Relaxed structures: AlGa3Sb4

Hydrostatic pressure was applied to AlGa3Sb4. The atoms and the lattice relaxed at each pressure.

AlGa3Sb4 (P3m1), at 2 GPa, relaxed in PBE (VASP):
{"group": "P3m1", "cell": {"a": 4.327, "c": 14.243}, "sites": [["Al", "1a", 0, 0, 0.2511], ["Ga", "1a", 0, 0, 0.7515], ["Ga", "1c", "2/3", "1/3", 0.0012], ["Ga", "1c", "2/3", "1/3", 0.502], ["Sb", "1a", 0, 0, 0.4388], ["Sb", "1a", 0, 0, 0.9384], ["Sb", "1c", "2/3", "1/3", 0.1882], ["Sb", "1c", "2/3", "1/3", 0.6888]]}

AlGa3Sb4 (P3m1), at 4 GPa, relaxed in PBE (VASP):
{"group": "P3m1", "cell": {"a": 4.278, "c": 14.092}, "sites": [["Al", "1a", 0, 0, 0.2512], ["Ga", "1a", 0, 0, 0.7516], ["Ga", "1c", "2/3", "1/3", 0.0011], ["Ga", "1c", "2/3", "1/3", 0.5022], ["Sb", "1a", 0, 0, 0.4388], ["Sb", "1a", 0, 0, 0.9383], ["Sb", "1c", "2/3", "1/3", 0.188], ["Sb", "1c", "2/3", "1/3", 0.6888]]}

AlGa3Sb4 (P3m1), at 6 GPa, relaxed in PBE (VASP):
{"group": "P3m1", "cell": {"a": 4.236, "c": 13.961}, "sites": [["Al", "1a", 0, 0, 0.2513], ["Ga", "1a", 0, 0, 0.7516], ["Ga", "1c", "2/3", "1/3", 0.0011], ["Ga", "1c", "2/3", "1/3", 0.5023], ["Sb", "1a", 0, 0, 0.4389], ["Sb", "1a", 0, 0, 0.9382], ["Sb", "1c", "2/3", "1/3", 0.1878], ["Sb", "1c", "2/3", "1/3", 0.6888]]}
